Relaxed structures: RuAg2O2F4

Biaxial strain was applied to RuAg2O2F4 in the (010) plane. Positive strain is tensile. Indices refer to the conventional cell of the ordered crystal (C2/m). The atoms and the rest of the lattice relaxed, so that the only stress is the imposed one.

RuAg2O2F4 (C2/m), relaxed in r2SCAN (VASP):
{"group": "C2/m", "cell": {"a": 9.84, "b": 5.717, "c": 5.44, "beta": 121.04}, "sites": [["Ag", "4i", 0.2342, 0.5, 0.2383], ["F", "8j", 0.0801, 0.2412, 0.8457], ["O", "4i", 0.1825, 0, 0.3207], ["Ru", "2a", 0, 0, 0]]}

RuAg2O2F4 (C2/m), relaxed in PBEsol (Quantum ESPRESSO):
{"group": "C2/m", "cell": {"a": 10.468, "b": 5.637, "c": 5.565, "beta": 121.33}, "sites": [["Ag", "4i", 0.2484, 0.5, 0.2398], ["F", "8j", 0.0918, 0.2379, 0.8767], ["O", "4i", 0.1616, 0, 0.3331], ["Ru", "2a", 0, 0, 0]]}

RuAg2O2F4 (C2/m), -1% biaxial strain in the (010) plane, relaxed in r2SCAN (VASP):
{"group": "C2/m", "cell": {"a": 9.74, "b": 5.77, "c": 5.383, "beta": 120.99}, "sites": [["Ag", "4i", 0.2298, 0.5, 0.2341], ["F", "8j", 0.0783, 0.2404, 0.8408], ["O", "4i", 0.1857, 0, 0.3207], ["Ru", "2a", 0, 0, 0]]}

RuAg2O2F4 (C2/m), -1% biaxial strain in the (010) plane, relaxed in PBEsol (Quantum ESPRESSO) (doubtful: it relaxed to a cell whose proportions differ from the given one's by over 8%):
{"group": "C2/m", "cell": {"a": 10.361, "b": 5.671, "c": 5.51, "beta": 121.34}, "sites": [["Ag", "4i", 0.2443, 0.5, 0.2362], ["F", "8j", 0.0893, 0.2375, 0.8695], ["O", "4i", 0.1659, 0, 0.3329], ["Ru", "2a", 0, 0, 0]]}

RuAg2O2F4 (C2/m), -2% biaxial strain in the (010) plane, relaxed in r2SCAN (VASP):
{"group": "C2/m", "cell": {"a": 9.641, "b": 5.833, "c": 5.329, "beta": 120.99}, "sites": [["Ag", "4i", 0.2252, 0.5, 0.2292], ["F", "8j", 0.0766, 0.2391, 0.8364], ["O", "4i", 0.1887, 0, 0.3211], ["Ru", "2a", 0, 0, 0]]}

RuAg2O2F4 (C2/m), -2% biaxial strain in the (010) plane, relaxed in PBEsol (Quantum ESPRESSO) (doubtful: it relaxed to a cell whose proportions differ from the given one's by over 8%):
{"group": "C2/m", "cell": {"a": 10.256, "b": 5.709, "c": 5.454, "beta": 121.34}, "sites": [["Ag", "4i", 0.2402, 0.5, 0.2324], ["F", "8j", 0.0871, 0.2369, 0.8629], ["O", "4i", 0.1698, 0, 0.3327], ["Ru", "2a", 0, 0, 0]]}

RuAg2O2F4 (C2/m), -3% biaxial strain in the (010) plane, relaxed in r2SCAN (VASP):
{"group": "C2/m", "cell": {"a": 9.543, "b": 5.902, "c": 5.274, "beta": 120.99}, "sites": [["Ag", "4i", 0.2205, 0.5, 0.224], ["F", "8j", 0.075, 0.2378, 0.8324], ["O", "4i", 0.1918, 0, 0.3216], ["Ru", "2a", 0, 0, 0]]}

RuAg2O2F4 (C2/m), -3% biaxial strain in the (010) plane, relaxed in PBEsol (Quantum ESPRESSO) (doubtful: it relaxed to a cell whose proportions differ from the given one's by over 8%):
{"group": "C2/m", "cell": {"a": 10.152, "b": 5.757, "c": 5.399, "beta": 121.34}, "sites": [["Ag", "4i", 0.2357, 0.5, 0.2279], ["F", "8j", 0.085, 0.2361, 0.857], ["O", "4i", 0.1735, 0, 0.3328], ["Ru", "2a", 0, 0, 0]]}

RuAg2O2F4 (C2/m), -3% biaxial strain in the (010) plane, other dimensions held, relaxed in r2SCAN (VASP):
{"group": "C2/m", "cell": {"a": 9.543, "b": 5.718, "c": 5.274, "beta": 120.99}, "sites": [["Ag", "4i", 0.2246, 0.5, 0.2315], ["F", "8j", 0.0729, 0.2425, 0.8261], ["O", "4i", 0.1939, 0, 0.3176], ["Ru", "2a", 0, 0, 0]]}

RuAg2O2F4 (C2/m), -3% biaxial strain in the (010) plane, other dimensions held, relaxed in PBEsol (Quantum ESPRESSO):
{"group": "C2/m", "cell": {"a": 10.152, "b": 5.637, "c": 5.399, "beta": 121.34}, "sites": [["Ag", "4i", 0.2378, 0.5, 0.2323], ["F", "8j", 0.0834, 0.2392, 0.852], ["O", "4i", 0.1754, 0, 0.33], ["Ru", "2a", 0, 0, 0]]}
